Computed properties of Sc5SbS4Te5 (P3m1)

Sc5SbS4Te5 was modelled from Bi5SbS4Te5 (P3m1; itself made from Bi2Te3 by substitution) by replacing Bi by Sc.

r2SCAN+D3(BJ): meta-GGA DFT (VASP), gave the structure
HSE06+D3(BJ): hybrid DFT (VASP), at the r2SCAN+D3(BJ) geometry
rev-vdW-DF2: plane-wave DFT (VASP), relaxed for itself

Computing times, on virtual CPUs of a shared Intel Xeon server
Method | k-points | One run
r2SCAN+D3(BJ) (VASP) | 9×9×1 | not given
r2SCAN+D3(BJ) (GPAW) | 9×9×1 | 54 min on 8 CPUs
rev-vdW-DF2 (VASP) | 9×9×1 | not given
HSE06+D3(BJ) (VASP) | 5×5×1 | not given
One run is the wall time to compute the 15-atom cell from scratch, at fixed geometry with those k-points, plus any analysis of its bands, orbitals and charges, which differs between methods.

Spin-orbit coupling is left out of the properties listed below, though the crystal holds Sb and Te. The formation energy's elemental references include the S8 molecule.

The crystal is trigonal, P3m1 (No. 156), with a = 3.970 Å, c = 29.032 Å. Its sites are S 1a (0, 0, 0.2300), 1b (1/3, 2/3, 0.4391), 1b (1/3, 2/3, 0.6580), 1b (1/3, 2/3, 0.8931); Sb 1c (2/3, 1/3, 0.7222); Te 1a (0, 0, 0.7841), 1a (0, 0, 0.9977), 1c (2/3, 1/3, 0.1205), 1c (2/3, 1/3, 0.3346), 1c (2/3, 1/3, 0.5491); Sc 1a (0, 0, 0.6060), 1a (0, 0, 0.4040), 1c (2/3, 1/3, 0.9298), 1b (1/3, 2/3, 0.2664), 1b (1/3, 2/3, 0.0653). Sb has 3 S at 2.96 and 3 Te at 2.91 Å.

Method | Band gap (eV) | Formation energy (eV/atom) | Volume per atom (Å³)
r2SCAN+D3(BJ) | 0.12 | −1.473 | 26.41
HSE06+D3(BJ) | 0.42 | n/a | n/a
rev-vdW-DF2 | 0.00 | −1.320 | 26.26